Trigonal CaTl2C2 from first principles

This crystal was built from MgAl2C2 (P-3m1) by replacing Al by Tl, then replacing Mg by Ca.

We optimised the atoms and lattice with plane-wave rev-vdW-DF2 in VASP, keeping the symmetry.

Computing times, on virtual CPUs of a shared server
Method | k-points | One run
rev-vdW-DF2 (VASP) | 11×11×5 | 1.7 min on 1 CPU
One run is the wall time to compute the 5-atom cell from scratch, at fixed geometry with those k-points, plus any analysis of its bands, orbitals and charges, which differs between methods.

The density of states is a broadened average over interpolated bands, and can be 20% or more from the value at the Fermi level itself. The orbitals' densities at the program's own Fermi level add up to more than the rev-vdW-DF2 density of states. Two such values in three are over 10% too low, and some by half. The formation energy's elemental references include diamond-cubic C.

The crystal is trigonal, P-3m1 (No. 164), with a = 3.866 Å, c = 6.939 Å. Its sites are C 2d (1/3, 2/3, 0.221); Ca 1a (0, 0, 0); Tl 2d (2/3, 1/3, 0.332).

Property | rev-vdW-DF2
Formation energy (eV/atom) | 0.915
Volume per atom (Å³) | 17.97
Density of states at E_F (states/eV per atom) | 0.03

It has no band gap in rev-vdW-DF2, and the states at the Fermi level are mainly C p.

In rev-vdW-DF2 it is unstable against its elements.